Computed properties of Hf5Cd4Al (P4/mmm)

This crystal was modelled from Sc5Zn4Al (P4/mmm) by replacing Sc by Hf, then replacing Zn by Cd.

How was it computed?
Our DFT code relaxed the cell in r2SCAN, with our DFT code's soft PAW datasets, plane waves to 500 eV, Gaussian smearing of 0.1 eV. A copy was also relaxed with the hybrid HSE06 (our DFT code), PBEsol (GPAW) and the hybrid HSE12s+SOC (our DFT code).

Computing times, on virtual CPUs of a shared AMD EPYC server
Method | k-points | One run
r2SCAN (our DFT code) | 10×10×2 | 93 s on 1 CPU
r2SCAN (VASP) | 10×10×2 | not given
PBEsol (GPAW) | 10×10×2 | not given
r2SCAN+SOC (our DFT code) | 10×10×2 | 59 s on 4 CPUs
HSE06 (our DFT code) | 10×10×2 | 59 s on 12 CPUs
HSE12s+SOC (our DFT code) | 10×10×2 | 4.7 min on 16 CPUs
One run is the wall time to compute the 10-atom cell from scratch, at fixed geometry with those k-points, plus any analysis of its bands, orbitals and charges, which differs between methods.

The cell's proportions changed by 33% as it relaxed. HSE06 tends to make a metal's bands too wide and its moments too large, so a GGA is often nearer to measurement. HSE12s+SOC tends to make a metal's bands too wide and its moments too large, so a GGA is often nearer to measurement. HSE12s is a refit of the screened hybrid HSE06, with more exact exchange of half the range. The density of states is a broadened average over interpolated bands, and can be 20% or more from the value at the Fermi level itself.

Where are the atoms?
The crystal is tetragonal (P4/mmm). Its primitive cell in POSCAR format:
Hf5Cd4Al
1.0
3.0304 0 0
0 3.0304 0
0 0 22.106
Al Hf Cd
1 5 4
Direct
0.5 0.5 0.5
0 0 0
0 0 0.2042
0 0 0.7958
0 0 0.4101
0 0 0.5899
0.5 0.5 0.102
0.5 0.5 0.898
0.5 0.5 0.3057
0.5 0.5 0.6943

What does the calculation predict?
Property | Method and value
Formation energy (eV/atom) | r2SCAN gives −0.080, HSE06 gives −0.048, PBEsol gives −0.112
Volume per atom (Å³) | r2SCAN gives 20.30, HSE06 gives 20.63, PBEsol gives 19.72, HSE12s+SOC gives 20.74
Density of states at E_F (states/eV per atom) | r2SCAN gives 0.83, HSE06 gives 0.70, PBEsol gives 0.88, HSE12s+SOC gives 0.75

It has no band gap in r2SCAN, and the states at the Fermi level are mainly Hf d. It has none in HSE06 or HSE12s+SOC either. Local-orbital LDA in the program SIESTA has no result, as it relaxes the parent to another structure. The machine-learned potential PET-MAD-S 1.6 has no result, as it relaxes the parent to another structure.